Relaxed structures: SrPdGe3

In SrPdGe3, every Pd atom was replaced by Cu, Ag or Au. Each began in the structure of SrPdGe3, and the atoms and the lattice relaxed within its symmetry.

SrPdGe3 (I4mm), relaxed in PBEsol (our DFT code):
{"group": "I4mm", "cell": {"a": 4.463, "c": 10.151}, "sites": [["Ge", "2a", 0, 0, 0.4008], ["Ge", "4b", 0, 0.5, 0.2548], ["Pd", "2a", 0, 0, 0.6443], ["Sr", "2a", 0, 0, 0.0001]]}

SrPdGe3 (I4mm), relaxed in LDA (Quantum ESPRESSO):
{"group": "I4mm", "cell": {"a": 4.423, "c": 10.038}, "sites": [["Ge", "2a", 0, 0, 0.4009], ["Ge", "4b", 0, 0.5, 0.2549], ["Pd", "2a", 0, 0, 0.6443], ["Sr", "2a", 0, 0, 0.9999]]}

SrPdGe3 (I4mm), relaxed in BEEF-vdW (VASP):
{"group": "I4mm", "cell": {"a": 4.573, "c": 10.382}, "sites": [["Ge", "2a", 0, 0, 0.3984], ["Ge", "4b", 0, 0.5, 0.2555], ["Pd", "2a", 0, 0, 0.6433], ["Sr", "2a", 0, 0, 0.0021]]}

SrPdGe3 (I4mm), relaxed in HSE06 (our DFT code):
{"group": "I4mm", "cell": {"a": 4.474, "c": 10.308}, "sites": [["Ge", "2a", 0, 0, 0.4007], ["Ge", "4b", 0, 0.5, 0.2549], ["Pd", "2a", 0, 0, 0.6437], ["Sr", "2a", 0, 0, 0.0006]]}

SrCuGe3 (I4mm), relaxed in BEEF-vdW (VASP):
{"group": "I4mm", "cell": {"a": 4.534, "c": 10.223}, "sites": [["Cu", "2a", 0, 0, 0.6429], ["Ge", "2a", 0, 0, 0.4002], ["Ge", "4b", 0, 0.5, 0.2542], ["Sr", "2a", 0, 0, 0.0034]]}

SrCuGe3 (I4mm), relaxed in HSE06 (our DFT code):
{"group": "I4mm", "cell": {"a": 4.465, "c": 10.119}, "sites": [["Cu", "2a", 0, 0, 0.6416], ["Ge", "2a", 0, 0, 0.3982], ["Ge", "4b", 0, 0.5, 0.2557], ["Sr", "2a", 0, 0, 0.0036]]}

SrAgGe3 (I4mm), relaxed in BEEF-vdW (VASP):
{"group": "I4mm", "cell": {"a": 4.641, "c": 10.804}, "sites": [["Ag", "2a", 0, 0, 0.633], ["Ge", "2a", 0, 0, 0.3911], ["Ge", "4b", 0, 0.5, 0.2618], ["Sr", "2a", 0, 0, 0.007]]}

SrAgGe3 (I4mm), relaxed in HSE06 (our DFT code):
{"group": "I4mm", "cell": {"a": 4.56, "c": 10.608}, "sites": [["Ag", "2a", 0, 0, 0.6342], ["Ge", "2a", 0, 0, 0.3901], ["Ge", "4b", 0, 0.5, 0.2622], ["Sr", "2a", 0, 0, 0.0061]]}

SrAuGe3 (I4mm), relaxed in LDA (Quantum ESPRESSO):
{"group": "I4mm", "cell": {"a": 4.525, "c": 10.062}, "sites": [["Au", "2a", 0, 0, 0.6401], ["Ge", "2a", 0, 0, 0.3918], ["Ge", "4b", 0, 0.5, 0.2596], ["Sr", "2a", 0, 0, 0.0036]]}

SrAuGe3 (I4mm), relaxed in BEEF-vdW (VASP):
{"group": "I4mm", "cell": {"a": 4.67, "c": 10.563}, "sites": [["Au", "2a", 0, 0, 0.6356], ["Ge", "2a", 0, 0, 0.3905], ["Ge", "4b", 0, 0.5, 0.2605], ["Sr", "2a", 0, 0, 0.0077]]}

SrAuGe3 (I4mm), relaxed in HSE06 (our DFT code):
{"group": "I4mm", "cell": {"a": 4.58, "c": 10.337}, "sites": [["Au", "2a", 0, 0, 0.6389], ["Ge", "2a", 0, 0, 0.3914], ["Ge", "4b", 0, 0.5, 0.2601], ["Sr", "2a", 0, 0, 0.0042]]}

SrCuGe3 (I4mm), held on the lattice of SrPdGe3, relaxed in PBEsol (our DFT code):
{"group": "I4mm", "cell": {"a": 4.463, "c": 10.154}, "sites": [["Cu", "2a", 0, 0, 0.6438], ["Ge", "2a", 0, 0, 0.4013], ["Ge", "4b", 0, 0.5, 0.2537], ["Sr", "2a", 0, 0, 0.0022]]}

SrCuGe3 (I4mm), held on the lattice of SrPdGe3, relaxed in BEEF-vdW (VASP):
{"group": "I4mm", "cell": {"a": 4.572, "c": 10.383}, "sites": [["Cu", "2a", 0, 0, 0.643], ["Ge", "2a", 0, 0, 0.4], ["Ge", "4b", 0, 0.5, 0.2543], ["Sr", "2a", 0, 0, 0.0032]]}

SrCuGe3 (I4mm), held on the lattice of SrPdGe3, relaxed in r2SCAN (our DFT code):
{"group": "I4mm", "cell": {"a": 4.497, "c": 10.223}, "sites": [["Cu", "2a", 0, 0, 0.6444], ["Ge", "2a", 0, 0, 0.4], ["Ge", "4b", 0, 0.5, 0.2539], ["Sr", "2a", 0, 0, 0.0025]]}

SrCuGe3 (I4mm), held on the lattice of SrPdGe3, relaxed in HSE06 (our DFT code):
{"group": "I4mm", "cell": {"a": 4.475, "c": 10.303}, "sites": [["Cu", "2a", 0, 0, 0.641], ["Ge", "2a", 0, 0, 0.3979], ["Ge", "4b", 0, 0.5, 0.2561], ["Sr", "2a", 0, 0, 0.0038]]}
